Crystal record: Sr3SnSe4 (Cmmm)

This crystal was built from Ca3SnSe4 (Cmmm) by replacing Ca by Sr.

How was it computed?
VASP relaxed the cell in r2SCAN, with PBE PAW potentials (Se, Sr_sv, Sn_d), a 450 eV cutoff, Gaussian smearing of 0.02 eV. That geometry also served for the hybrid HSE06 (VASP). A copy was also relaxed with PBEsol (VASP).

Computing times, on virtual CPUs of a shared Intel Xeon server
Method | k-points | One run
r2SCAN (VASP) | 4×4×7 | not given
PBEsol (VASP) | 4×4×7 | not given
TM (VASP) | 4×4×7 | not given
TASK (GPAW) | 4×4×7 | 4 min on 2 CPUs
M05-2X (VASP) | 2×2×4 | not given
HSE06 (VASP) | 2×2×4 | not given
One run is the wall time to compute the 8-atom cell from scratch, at fixed geometry with those k-points, plus any analysis of its bands, orbitals and charges, which differs between methods.

The thermal expansion is from quasi-harmonic theory to first order, for the perfect crystal. Against 85 measured crystals, PBEsol's mean coefficient was typically 8% off in insulators and 12% in metals, mostly too low, and one time in ten a quarter off or more. The phonons were computed in supercells, with k-meshes of their own.

What does the calculation predict?
Property | r2SCAN | HSE06 | PBEsol
Band gap (eV) | 2.18 | 2.48 | 1.78
Formation energy (eV/atom) | −1.860 | n/a | −1.640
Volume per atom (Å³) | 30.25 | n/a | 29.21
Mean linear thermal expansion coefficient at 300 K (10⁻⁶/K) | n/a | n/a | 16.5

In r2SCAN the gap is direct; the valence edge is mainly Se p and Sn s. M05-2X typically makes a semiconductor's gap 2.1 eV too wide. The hybrid M05-2X in the program VASP disagrees on the band gap, giving 4.68 eV.

What is known of its stability?
At 0 K, r2SCAN finds no imaginary vibration at the zone centre.

Where are the atoms?
The crystal is orthorhombic (Cmmm). Its primitive cell in extended XYZ format, in Å:
8
Lattice="4.4082 -6.2312 0 4.4082 6.2312 0 0 0 4.4046" pbc="T T T"
Sr 0 0 0
Sr 2.204 3.116 2.202
Sr 2.204 -3.116 2.202
Se 2.237 0 2.202
Se 6.58 0 2.202
Se 4.408 -3.091 0
Se 4.408 3.091 0
Sn 4.408 0 0